Magnetic moments of Lu3Ni11C4 (P6/mmm)

The starting structure is that of Lu3Co11B4 (P6/mmm), with Co replaced by Ni, and B replaced by C.

VASP relaxed the atoms and the lattice in PBE, with PBE PAW potentials (C, Ni_pv, Lu_3), a 520 eV cutoff, Gaussian smearing of 0.1 eV and 6×6×3 k-points along the computed cell's own vectors. The spins are collinear and spin–orbit coupling is left out, so no moment has an orbital part. An atom's moment is the part within a sphere round it, so the atoms' moments needn't add up to the cell's.

Computing times, on virtual CPUs of a shared server
Method | k-points | Work | Runs | Total CPU time
PBE (VASP) | 6×6×3 | 1 cell of 18 atoms, relaxed | 5 | 2.3 h
A total includes any relaxation, mostly from another method's geometry, and further runs for band edges, spin states, other properties or references, whose cells and meshes can differ.

The PBE formation energy is against the pure elements, each relaxed by the same method, and has no fitted corrections. In a test on known compounds, such values lay typically 0.05 eV per atom from measured enthalpies, and over 0.18 in one case of ten. It doesn't show whether the crystal is stable against other compounds.

The crystal is hexagonal, P6/mmm (No. 191), with a = 4.950 Å, c = 9.677 Å. These and the sites are of the conventional cell, and the computed one has 18 atoms.

Element | Site | Position | Spin moment in PBE (μB)
C | 4h | 1/3, 2/3, 0.3503 | 0.00
Ni | 2c | 1/3, 2/3, 0 | 0.00
Ni | 3g | 0, 1/2, 1/2 | 0.00
Ni | 6i | 0, 1/2, 0.2103 | 0.00
Lu | 1a | 0, 0, 0 | 0.00
Lu | 2e | 0, 0, 0.3385 | 0.00

Property | Method and value
Net spin moment of the 18-atom cell | PBE gives 0.00 μB
Formation energy | PBE gives −0.164 eV/atom
Volume | PBE gives 11.41 Å³ per atom

In PBE the state given has no atom with a moment of 0.1 μB or more, and no gap or one of under 0.1 eV. Its spins started with sizes of 1.5 μB on Ni. The crystal was first relaxed from a start with parallel spins, and two other patterns of signs were then tried at that geometry. Both ended with much the same moments as the first. An order that wasn't tried may lie lower. The relaxation kept the symmetry of the atoms and their starting spins. Any distortions of under 0.02 Å were then averaged out.